Relaxed structures: FePt3Pd12

Hydrostatic pressure was applied to FePt3Pd12. The atoms and the lattice relaxed at each pressure.

FePt3Pd12 (P4/mmm), at 2.5 GPa, spin-polarized, relaxed in PBEsol (VASP):
{"group": "P4/mmm", "cell": {"a": 3.852, "c": 15.429}, "sites": [["Fe", "1a", 0, 0, 0], ["Pd", "1c", 0.5, 0.5, 0], ["Pd", "1d", 0.5, 0.5, 0.5], ["Pd", "2h", 0.5, 0.5, 0.2463], ["Pd", "4i", 0, 0.5, 0.1197], ["Pd", "4i", 0, 0.5, 0.3741], ["Pt", "1b", 0, 0, 0.5], ["Pt", "2g", 0, 0, 0.2488]]}

FePt3Pd12 (P4/mmm), at 5 GPa, spin-polarized, relaxed in PBEsol (VASP):
{"group": "P4/mmm", "cell": {"a": 3.839, "c": 15.375}, "sites": [["Fe", "1a", 0, 0, 0], ["Pd", "1c", 0.5, 0.5, 0], ["Pd", "1d", 0.5, 0.5, 0.5], ["Pd", "2h", 0.5, 0.5, 0.2462], ["Pd", "4i", 0, 0.5, 0.1197], ["Pd", "4i", 0, 0.5, 0.3741], ["Pt", "1b", 0, 0, 0.5], ["Pt", "2g", 0, 0, 0.2486]]}

FePt3Pd12 (P4/mmm), at 10 GPa, spin-polarized, relaxed in PBEsol (VASP):
{"group": "P4/mmm", "cell": {"a": 3.815, "c": 15.269}, "sites": [["Fe", "1a", 0, 0, 0], ["Pd", "1c", 0.5, 0.5, 0], ["Pd", "1d", 0.5, 0.5, 0.5], ["Pd", "2h", 0.5, 0.5, 0.2462], ["Pd", "4i", 0, 0.5, 0.1196], ["Pd", "4i", 0, 0.5, 0.374], ["Pt", "1b", 0, 0, 0.5], ["Pt", "2g", 0, 0, 0.2485]]}
